Relaxed structures: TaC

One point defect at a time was put into TaC: C vacancy (site 1 of 2); C vacancy (site 2 of 2); Ta vacancy (site 2 of 2). The perfect cell has 32 atoms. Its lattice was held, and the atoms relaxed.

TaC (P63mc), relaxed in PBEsol (VASP):
{"group": "P6_3mc", "cell": {"a": 3.398, "c": 10.997}, "sites": [["C", "2a", 0, 0, 0.0011], ["C", "2b", "1/3", "2/3", 0.2486], ["Ta", "2a", 0, 0, 0.1908], ["Ta", "2b", "1/3", "2/3", 0.4356]]}

A neutral C vacancy (site 1 of 2) in TaC (P63mc), 32-atom cell, relaxed in PBEsol (VASP):
{"group": "P3m1", "cell": {"a": 6.796, "c": 10.997}, "sites": [["C", "1a", 0, 0, 0.5036], ["C", "1a", 0, 0, 0.9962], ["C", "1c", "2/3", "1/3", 0.7522], ["C", "3d", 0.1678, 0.3356, 0.7489], ["C", "3d", 0.3465, 0.1733, 0.259], ["C", "3d", 0.5024, 0.0048, 0.005], ["C", "3d", 0.5032, 0.0064, 0.4913], ["Ta", "1a", 0, 0, 0.3141], ["Ta", "1a", 0, 0, 0.8048], ["Ta", "1b", "1/3", "2/3", 0.0595], ["Ta", "1c", "2/3", "1/3", 0.5627], ["Ta", "3d", 0.0016, 0.5008, 0.813], ["Ta", "3d", 0.0367, 0.5184, 0.3012], ["Ta", "3d", 0.1703, 0.3405, 0.5595], ["Ta", "3d", 0.3289, 0.1645, 0.0713]]}

A neutral C vacancy (site 2 of 2) in TaC (P63mc), 32-atom cell, relaxed in PBEsol (VASP):
{"group": "P3m1", "cell": {"a": 6.796, "c": 10.997}, "sites": [["C", "1a", 0, 0, 0.9987], ["C", "1b", "1/3", "2/3", 0.251], ["C", "1c", "2/3", "1/3", 0.7502], ["C", "3d", 0.0095, 0.5048, 0.5073], ["C", "3d", 0.1666, 0.3331, 0.7444], ["C", "3d", 0.3282, 0.1641, 0.2535], ["C", "3d", 0.5007, 0.0013, 0.9969], ["Ta", "1a", 0, 0, 0.3298], ["Ta", "1a", 0, 0, 0.8034], ["Ta", "1b", "1/3", "2/3", 0.0642], ["Ta", "1c", "2/3", "1/3", 0.5642], ["Ta", "3d", 0.0018, 0.5009, 0.3146], ["Ta", "3d", 0.0034, 0.5017, 0.8064], ["Ta", "3d", 0.1513, 0.3026, 0.5558], ["Ta", "3d", 0.332, 0.166, 0.065]]}

A neutral Ta vacancy (site 2 of 2) in TaC (P63mc), 32-atom cell, relaxed in PBEsol (VASP):
{"group": "P3m1", "cell": {"a": 6.796, "c": 10.997}, "sites": [["C", "1a", 0, 0, 0.5604], ["C", "1a", 0, 0, 0.9874], ["C", "1b", "1/3", "2/3", 0.2497], ["C", "1c", "2/3", "1/3", 0.7463], ["C", "3d", 0.1736, 0.3473, 0.7548], ["C", "3d", 0.3387, 0.1693, 0.2449], ["C", "3d", 0.5016, 0.0033, 0.0063], ["C", "3d", 0.5022, 0.0044, 0.4909], ["Ta", "1a", 0, 0, 0.7886], ["Ta", "1b", "1/3", "2/3", 0.0653], ["Ta", "1c", "2/3", "1/3", 0.56], ["Ta", "3d", 0.1739, 0.3479, 0.5678], ["Ta", "3d", 0.3213, 0.1607, 0.0622], ["Ta", "3d", 0.5031, 0.0061, 0.8159], ["Ta", "3d", 0.5038, 0.0077, 0.2989]]}
